Crystal record: Ir2RuCuAl8 (Cmmm)

This crystal was derived from Ir2PtCuAl8 (C222; itself made from Al2Cu by substitution) by replacing Pt by Ru.

How was it computed?
VASP relaxed the cell in PBEsol, with PBE PAW potentials (Al, Cu, Ru_pv, Ir), a 500 eV cutoff, Gaussian smearing of 0.1 eV. A copy was also relaxed with the machine-learned potential SevenNet-0.

Computing times, on virtual CPUs of a shared server
Method | k-points | One run
PBEsol (VASP) | 7×7×4 | 3.6 min on 2 CPUs
r2SCAN (VASP) | 7×7×4 | 3.9 min on 8 CPUs
SevenNet-0 | n/a | under 1 s on 1 CPU
One run is the wall time to compute the 12-atom cell from scratch, at fixed geometry with those k-points, plus any analysis of its bands, orbitals and charges, which differs between methods.

The density of states is a broadened average over interpolated bands, and can be 20% or more from the value at the Fermi level itself. The k-mesh alone can make changes of about 3% in the density of states, so its trend here is hardly resolved.

What does the calculation predict?
Property | PBEsol | SevenNet-0
Formation energy (eV/atom) | −0.434 | −0.569
Volume per atom (Å³) | 16.65 | 17.02
Density of states within 0.4 eV of E_F (states/eV per atom) | 0.42 | n/a

It has no band gap in PBEsol.

What is known of its stability?
At 0 K, SevenNet-0 finds it unstable, with imaginary vibration at the zone centre (down to 93i cm⁻¹).

Where are the atoms?
data_Ir2RuCuAl8
_symmetry_space_group_name_H-M 'Cmmm'
_symmetry_Int_Tables_number 65
_cell_length_a 5.562
_cell_length_b 8.48
_cell_length_c 8.47
_cell_angle_alpha 90
_cell_angle_beta 90
_cell_angle_gamma 90
loop_
_atom_site_label
_atom_site_fract_x
_atom_site_fract_y
_atom_site_fract_z
Al1 0.248 0 0.2528
Al2 0.25 0.25 0.5
Al3 0.25 0.25 0
Cu1 0 0.5 0
Ir1 0 0 0
Ir2 0 0.5 0.5
Ru1 0 0 0.5